Relaxed structures: GaP

In GaP, one Ga atom in 18 was replaced by Fe, Te or Au. All runs used one cell of 36 atoms, in which the atoms and the lattice relaxed.

Fe substituting for Ga in GaP (P63mc), 1 in 18, spin-polarized, relaxed in r2SCAN (VASP):
{"group": "R3m", "cell": {"a": 11.522, "c": 18.99}, "sites": [["Fe", "3a", 0, 0, 0.7773], ["Ga", "3a", 0, 0, 0.1109], ["Ga", "3a", 0, 0, 0.4444], ["Ga", "9b", 0.1109, 0.2218, 0.6111], ["Ga", "9b", 0.1109, 0.5555, 0.6108], ["Ga", "9b", 0.1111, 0.5555, 0.9445], ["Ga", "18c", 0.0001, 0.3336, 0.4444], ["P", "3a", 0, 0, 0.3199], ["P", "3a", 0, 0, 0.6546], ["P", "3a", 0, 0, 0.9864], ["P", "9b", 0.1102, 0.2204, 0.8195], ["P", "9b", 0.111, 0.2221, 0.1533], ["P", "9b", 0.1111, 0.5555, 0.1531], ["P", "18c", 0.0001, 0.3334, 0.3198]]}

Fe substituting for Ga in GaP (P63mc), 1 in 18, spin-polarized, relaxed in PBEsol (VASP) (doubtful):
{"group": "R3m", "cell": {"a": 11.445, "c": 18.927}, "sites": [["Fe", "3a", 0, 0, 0.1109], ["Ga", "3a", 0, 0, 0.4444], ["Ga", "3a", 0, 0, 0.7773], ["Ga", "9b", 0.1098, 0.2196, 0.9446], ["Ga", "9b", 0.1108, 0.5554, 0.2779], ["Ga", "9b", 0.1109, 0.2218, 0.2766], ["Ga", "18c", 0.0004, 0.3316, 0.1111], ["P", "3a", 0, 0, 0.3202], ["P", "3a", 0, 0, 0.6531], ["P", "3a", 0, 0, 0.9924], ["P", "9b", 0.1054, 0.2108, 0.1519], ["P", "9b", 0.111, 0.5555, 0.4867], ["P", "9b", 0.1111, 0.2222, 0.4867], ["P", "18c", 0, 0.3338, 0.6531]]}

Te substituting for Ga in GaP (P63mc), 1 in 18, spin-polarized, relaxed in r2SCAN (VASP):
{"group": "R3m", "cell": {"a": 11.601, "c": 19.236}, "sites": [["Ga", "3a", 0, 0, 0.1119], ["Ga", "3a", 0, 0, 0.4444], ["Ga", "9b", 0.1046, 0.5523, 0.2736], ["Ga", "9b", 0.1076, 0.5538, 0.6158], ["Ga", "9b", 0.1108, 0.5554, 0.9444], ["Ga", "18c", 0.0005, 0.3323, 0.1114], ["P", "3a", 0, 0, 0.3198], ["P", "3a", 0, 0, 0.6327], ["P", "3a", 0, 0, 0.9874], ["P", "9b", 0.088, 0.544, 0.4945], ["P", "9b", 0.1085, 0.5542, 0.1508], ["P", "9b", 0.1104, 0.5552, 0.8201], ["P", "18c", 0.0025, 0.3355, 0.3212], ["Te", "3a", 0, 0, 0.7664]]}

Te substituting for Ga in GaP (P63mc), 1 in 18, spin-polarized, relaxed in PBEsol (VASP):
{"group": "R3m", "cell": {"a": 11.592, "c": 19.081}, "sites": [["Ga", "3a", 0, 0, 0.4434], ["Ga", "3a", 0, 0, 0.778], ["Ga", "9b", 0.1068, 0.5534, 0.9485], ["Ga", "9b", 0.107, 0.5535, 0.6089], ["Ga", "9b", 0.1108, 0.2217, 0.6102], ["Ga", "18c", 0.0029, 0.3344, 0.4438], ["P", "3a", 0, 0, 0.3182], ["P", "3a", 0, 0, 0.6528], ["P", "3a", 0, 0, 0.9729], ["P", "9b", 0.0835, 0.5417, 0.8263], ["P", "9b", 0.1096, 0.5548, 0.4853], ["P", "9b", 0.1109, 0.5555, 0.1523], ["P", "18c", 0.0027, 0.3348, 0.6536], ["Te", "3a", 0, 0, 0.1114]]}

Au substituting for Ga in GaP (P63mc), 1 in 18, relaxed in r2SCAN (VASP):
{"group": "R3m", "cell": {"a": 11.504, "c": 19.1}, "sites": [["Au", "3a", 0, 0, 0.1081], ["Ga", "3a", 0, 0, 0.4443], ["Ga", "3a", 0, 0, 0.7775], ["Ga", "9b", 0.1095, 0.5547, 0.9451], ["Ga", "9b", 0.1105, 0.221, 0.9427], ["Ga", "9b", 0.1108, 0.5554, 0.2781], ["Ga", "18c", 0.0007, 0.3322, 0.1109], ["P", "3a", 0, 0, 0.32], ["P", "3a", 0, 0, 0.6533], ["P", "3a", 0, 0, 0.9833], ["P", "9b", 0.1095, 0.5547, 0.8222], ["P", "9b", 0.1098, 0.5549, 0.4855], ["P", "9b", 0.1111, 0.2222, 0.487], ["P", "18c", 0.0004, 0.3323, 0.987]]}

Au substituting for Ga in GaP (P63mc), 1 in 18, relaxed in PBEsol (VASP):
{"group": "R3m", "cell": {"a": 11.47, "c": 19.04}, "sites": [["Au", "3a", 0, 0, 0.7749], ["Ga", "3a", 0, 0, 0.111], ["Ga", "3a", 0, 0, 0.4441], ["Ga", "9b", 0.1093, 0.5547, 0.6119], ["Ga", "9b", 0.1104, 0.2207, 0.6092], ["Ga", "9b", 0.1107, 0.5553, 0.9448], ["Ga", "18c", 0.0011, 0.332, 0.7776], ["P", "3a", 0, 0, 0.3199], ["P", "3a", 0, 0, 0.6505], ["P", "3a", 0, 0, 0.9867], ["P", "9b", 0.1097, 0.5549, 0.152], ["P", "9b", 0.1106, 0.5553, 0.4889], ["P", "9b", 0.111, 0.5555, 0.8203], ["P", "18c", 0.0005, 0.3321, 0.6537]]}
